Relaxed structures: WIr5Al4

Films of WIr5Al4 were cut with (110) or (101) faces. Each has the bulk's composition, and bare surfaces. Indices refer to the conventional cell of the ordered crystal (P4/mmm). On the cubic axes of the simpler crystal in which Al and W aren't told apart, (110) is of the type {110} and (101) is of the type {510}. The in-plane lattice was held at the bulk's, and all atoms relaxed.

The (101) surface of WIr5Al4 (P4/mmm), 11.4 Å film, relaxed in r2SCAN:
40
Lattice="16.2791 0 0 0 2.9221 0 0 0 23.8844" pbc="T T F"
Al 9.266 0 6.39
Ir 1.438 1.461 6.826
Al 12.554 0 7.067
Ir 4.677 1.461 7.134
Ir 7.656 1.461 7.499
Ir 10.701 1.461 7.927
W 15.912 0 7.995
Al 2.975 0 8.138
Al 5.888 0 8.664
Ir 13.742 1.461 8.709
Al 8.83 0 9.164
Ir 1.176 1.461 9.565
Al 11.866 0 9.802
Ir 4.144 1.461 10.03
Ir 7.103 1.461 10.456
W 15.295 0 10.553
Ir 10.057 1.461 10.895
Al 2.445 0 11.245
Ir 13.125 1.461 11.538
Al 5.398 0 11.698
Al 8.33 0 12.186
Ir 0.602 1.461 12.346
Al 11.283 0 12.639
Ir 3.671 1.461 12.99
W 14.712 0 13.331
Ir 6.624 1.461 13.429
Ir 9.583 1.461 13.854
Al 1.861 0 14.083
Ir 12.552 1.461 14.319
Al 4.898 0 14.72
Al 7.839 0 15.22
Ir 16.265 1.461 15.175
Al 10.753 0 15.747
W 14.094 0 15.89
Ir 3.027 1.461 15.957
Ir 6.071 1.461 16.386
Al 1.174 0 16.817
Ir 9.051 1.461 16.751
Ir 12.289 1.461 17.058
Al 4.461 0 17.495

The (101) surface of WIr5Al4 (P4/mmm), 11.4 Å film, relaxed in PBEsol:
40
Lattice="16.4026 0 0 0 2.9041 0 0 0 23.8844" pbc="T T F"
Al 9.343 0 6.406
Ir 1.435 1.452 6.845
Al 12.656 0 7.082
Ir 4.705 1.452 7.149
Ir 7.709 1.452 7.515
W 16.028 0 8
Ir 10.786 1.452 7.955
Al 2.991 0 8.146
Al 5.933 0 8.674
Ir 13.869 1.452 8.742
Al 8.897 0 9.175
Ir 1.161 1.452 9.573
Al 11.96 0 9.812
Ir 4.163 1.452 10.037
Ir 7.152 1.452 10.462
W 15.41 0 10.564
Ir 10.134 1.452 10.9
Al 2.456 0 11.245
Ir 13.246 1.452 11.546
Al 5.436 0 11.698
Al 8.396 0 12.186
Ir 0.586 1.452 12.338
Al 11.375 0 12.64
Ir 3.698 1.452 12.984
W 14.824 0 13.32
Ir 6.679 1.452 13.423
Ir 9.668 1.452 13.848
Al 1.872 0 14.072
Ir 12.671 1.452 14.311
Al 4.934 0 14.71
Ir 16.365 1.452 15.142
Al 7.898 0 15.21
Al 10.84 0 15.738
W 14.206 0 15.884
Ir 3.045 1.452 15.93
Ir 6.122 1.452 16.369
Ir 9.126 1.452 16.735
Al 1.176 0 16.803
Ir 12.396 1.452 17.039
Al 4.488 0 17.479
